Relaxed structures: Mo2CSi

In Mo2CSi, every Mo atom was replaced by Nb or W. Each began in the structure of Mo2CSi, and the atoms and the lattice relaxed within its symmetry.

Mo2CSi (R-3m), unstable to distortion according to a learned potential, relaxed in PBEsol (VASP):
{"group": "R-3m", "cell": {"a": 2.993, "c": 19.592}, "sites": [["C", "3a", 0, 0, 0], ["Mo", "6c", 0, 0, 0.273], ["Si", "3b", 0, 0, 0.5]]}

Mo2CSi (R-3m), unstable to distortion according to a learned potential, relaxed in PBE (our DFT code):
{"group": "R-3m", "cell": {"a": 3.033, "c": 19.582}, "sites": [["C", "3a", 0, 0, 0], ["Mo", "6c", 0, 0, 0.2733], ["Si", "3b", 0, 0, 0.5]]}

Mo2CSi (R-3m), unstable to distortion according to a learned potential, relaxed in r2SCAN+rVV10 (VASP):
{"group": "R-3m", "cell": {"a": 3.018, "c": 19.529}, "sites": [["C", "3a", 0, 0, 0], ["Mo", "6c", 0, 0, 0.2729], ["Si", "3b", 0, 0, 0.5]]}

Mo2CSi (R-3m), unstable to distortion according to a learned potential, relaxed in LDA (SIESTA):
{"group": "R-3m", "cell": {"a": 2.984, "c": 19.502}, "sites": [["C", "3a", 0, 0, 0], ["Mo", "6c", 0, 0, 0.2728], ["Si", "3b", 0, 0, 0.5]]}

Nb2CSi (R-3m), unstable to distortion according to a learned potential, relaxed in LDA (SIESTA):
{"group": "R-3m", "cell": {"a": 3.146, "c": 19.252}, "sites": [["C", "3a", 0, 0, 0], ["Nb", "6c", 0, 0, 0.2723], ["Si", "3b", 0, 0, 0.5]]}

W2CSi (R-3m), unstable to distortion according to a learned potential, relaxed in r2SCAN (our DFT code):
{"group": "R-3m", "cell": {"a": 2.902, "c": 20.722}, "sites": [["C", "3a", 0, 0, 0], ["Si", "3b", 0, 0, 0.5], ["W", "6c", 0, 0, 0.2693]]}

W2CSi (R-3m), unstable to distortion according to a learned potential, relaxed in PBEsol (VASP):
{"group": "R-3m", "cell": {"a": 2.942, "c": 20.229}, "sites": [["C", "3a", 0, 0, 0], ["Si", "3b", 0, 0, 0.5], ["W", "6c", 0, 0, 0.2711]]}

W2CSi (R-3m), unstable to distortion according to a learned potential, relaxed in PBE (our DFT code):
{"group": "R-3m", "cell": {"a": 2.975, "c": 20.262}, "sites": [["C", "3a", 0, 0, 0], ["Si", "3b", 0, 0, 0.5], ["W", "6c", 0, 0, 0.2715]]}

W2CSi (R-3m), unstable to distortion according to a learned potential, relaxed in r2SCAN+rVV10 (VASP):
{"group": "R-3m", "cell": {"a": 2.899, "c": 20.74}, "sites": [["C", "3a", 0, 0, 0], ["Si", "3b", 0, 0, 0.5], ["W", "6c", 0, 0, 0.2691]]}

W2CSi (R-3m), unstable to distortion according to a learned potential, relaxed in LDA (SIESTA):
{"group": "R-3m", "cell": {"a": 2.928, "c": 20.138}, "sites": [["C", "3a", 0, 0, 0], ["Si", "3b", 0, 0, 0.5], ["W", "6c", 0, 0, 0.2711]]}

Nb2CSi (R-3m), held on the lattice of Mo2CSi, relaxed in r2SCAN (our DFT code):
{"group": "R-3m", "cell": {"a": 3.023, "c": 19.52}, "sites": [["C", "3a", 0, 0, 0], ["Nb", "6c", 0, 0, 0.2709], ["Si", "3b", 0, 0, 0.5]]}

Nb2CSi (R-3m), held on the lattice of Mo2CSi, relaxed in PBEsol (VASP):
{"group": "R-3m", "cell": {"a": 2.993, "c": 19.592}, "sites": [["C", "3a", 0, 0, 0], ["Nb", "6c", 0, 0, 0.271], ["Si", "3b", 0, 0, 0.5]]}

Nb2CSi (R-3m), held on the lattice of Mo2CSi, relaxed in PBE (our DFT code):
{"group": "R-3m", "cell": {"a": 3.034, "c": 19.579}, "sites": [["C", "3a", 0, 0, 0], ["Nb", "6c", 0, 0, 0.2711], ["Si", "3b", 0, 0, 0.5]]}

Nb2CSi (R-3m), held on the lattice of Mo2CSi, relaxed in LDA (SIESTA):
{"group": "R-3m", "cell": {"a": 2.984, "c": 19.501}, "sites": [["C", "3a", 0, 0, 0], ["Nb", "6c", 0, 0, 0.2707], ["Si", "3b", 0, 0, 0.5]]}
